Relaxed structures: PtAl

Films of PtAl with (001) faces were cut to different thicknesses. Each has the bulk's composition, and bare surfaces. The in-plane lattice was held at the bulk's, and all atoms relaxed.

The (001) surface of PtAl (P213), 4.9 Å film, relaxed in r2SCAN (VASP):
8
Lattice="4.8777 0 0 0 4.8777 0 0 0 16.3663" pbc="T T F"
Al 3.205 1.666 6.639
Pt 4.089 4.042 6.679
Pt 0.772 1.588 7.307
Al 1.69 4.067 7.305
Pt 3.21 0.851 9.059
Al 4.129 3.25 9.061
Al 0.766 0.773 9.727
Pt 1.65 3.274 9.687

The (001) surface of PtAl (P213), 7.3 Å film, relaxed in r2SCAN (VASP):
12
Lattice="4.8777 0 0 0 4.8777 0 0 0 18.8004" pbc="T T F"
Al 3.23 1.732 6.631
Pt 4.102 4.122 6.654
Al 1.684 4.091 7.281
Pt 0.793 1.633 7.423
Pt 3.176 0.791 9.041
Al 4.145 3.191 8.963
Al 0.732 0.752 9.838
Pt 1.702 3.23 9.759
Pt 4.085 4.072 11.377
Al 3.193 1.652 11.52
Pt 0.776 1.683 12.147
Al 1.648 4.17 12.17

The (001) surface of PtAl (P213), 9.7 Å film, relaxed in r2SCAN (VASP):
16
Lattice="4.8777 0 0 0 4.8777 0 0 0 21.2346" pbc="T T F"
Al 3.211 1.737 6.62
Pt 4.089 4.115 6.647
Al 1.669 4.091 7.297
Pt 0.779 1.649 7.42
Pt 3.182 0.765 9.013
Al 4.14 3.184 8.964
Al 0.746 0.758 9.83
Pt 1.693 3.225 9.83
Al 3.185 1.681 11.405
Pt 4.132 4.092 11.405
Pt 0.744 1.674 12.222
Al 1.701 4.133 12.27
Pt 3.218 0.79 13.814
Al 4.108 3.225 13.938
Al 0.773 0.702 14.615
Pt 1.65 3.201 14.587

The (001) surface of PtAl (P213), 12.2 Å film, relaxed in r2SCAN (VASP):
20
Lattice="4.8777 0 0 0 4.8777 0 0 0 23.6687" pbc="T T F"
Al 3.214 1.743 6.62
Pt 4.094 4.117 6.644
Al 1.67 4.091 7.31
Pt 0.782 1.648 7.41
Pt 3.184 0.765 9.004
Al 4.142 3.181 8.96
Al 0.751 0.761 9.836
Pt 1.691 3.216 9.835
Al 3.191 1.684 11.397
Pt 4.122 4.11 11.396
Pt 0.756 1.671 12.273
Al 1.687 4.123 12.272
Pt 3.187 0.777 13.834
Al 4.126 3.2 13.833
Al 0.736 0.742 14.708
Pt 1.694 3.204 14.665
Pt 4.095 4.087 16.259
Al 3.208 1.652 16.359
Pt 0.783 1.678 17.025
Al 1.663 4.182 17.048

The (001) surface of PtAl (P213), 12.2 Å film, relaxed in PBEsol (Quantum ESPRESSO):
20
Lattice="4.8641 0 0 0 4.8641 0 0 0 23.6687" pbc="T T F"
Al 3.218 1.746 6.616
Pt 4.103 4.124 6.663
Al 1.678 4.079 7.311
Pt 0.785 1.65 7.428
Pt 3.169 0.754 9.002
Al 4.135 3.167 8.97
Al 0.75 0.752 9.84
Pt 1.697 3.196 9.845
Al 3.181 1.674 11.397
Pt 4.118 4.101 11.392
Pt 0.746 1.669 12.277
Al 1.684 4.106 12.272
Pt 3.167 0.764 13.824
Al 4.114 3.184 13.829
Al 0.73 0.735 14.698
Pt 1.695 3.186 14.667
Pt 4.079 4.082 16.241
Al 3.186 1.647 16.358
Pt 0.761 1.692 17.005
Al 1.646 4.178 17.053
